Relaxed structures: RbLiF2

A uniaxial stress strained RbLiF2 along [100]. Positive strain is tensile. The atoms and the rest of the lattice relaxed, so that the only stress is the imposed one.

RbLiF2 (C2/c), +0.8% uniaxial strain along [100], relaxed in PBEsol (Quantum ESPRESSO):
{"group": "C2/c", "cell": {"a": 5.833, "b": 11.09, "c": 7.762, "beta": 96.31}, "sites": [["F", "4e", 0, 0.1121, 0.75], ["F", "4e", 0, 0.3101, 0.25], ["F", "8f", 0.2056, 0.3618, 0.9156], ["Li", "8f", 0.2425, 0.1985, 0.86], ["Rb", "8f", 0.2334, 0.0903, 0.4319]]}

RbLiF2 (C2/c), +1.6% uniaxial strain along [100], relaxed in PBEsol (Quantum ESPRESSO):
{"group": "C2/c", "cell": {"a": 5.88, "b": 11.073, "c": 7.742, "beta": 96.27}, "sites": [["F", "4e", 0, 0.1128, 0.75], ["F", "4e", 0, 0.31, 0.25], ["F", "8f", 0.2049, 0.362, 0.9155], ["Li", "8f", 0.2428, 0.1986, 0.8598], ["Rb", "8f", 0.2342, 0.0901, 0.432]]}

RbLiF2 (C2/c), +2.4% uniaxial strain along [100], relaxed in PBEsol (Quantum ESPRESSO):
{"group": "C2/c", "cell": {"a": 5.926, "b": 11.056, "c": 7.723, "beta": 96.24}, "sites": [["F", "4e", 0, 0.1135, 0.75], ["F", "4e", 0, 0.3098, 0.25], ["F", "8f", 0.2041, 0.3622, 0.9154], ["Li", "8f", 0.2432, 0.1986, 0.8595], ["Rb", "8f", 0.235, 0.09, 0.4321]]}

RbLiF2 (C2/c), +2.4% uniaxial strain along [100], other dimensions held, relaxed in PBEsol (Quantum ESPRESSO):
{"group": "C2/c", "cell": {"a": 5.926, "b": 11.109, "c": 7.785, "beta": 96.52}, "sites": [["F", "4e", 0, 0.1136, 0.75], ["F", "4e", 0, 0.3082, 0.25], ["F", "8f", 0.2039, 0.362, 0.9164], ["Li", "8f", 0.2434, 0.199, 0.8596], ["Rb", "8f", 0.2345, 0.0899, 0.4316]]}
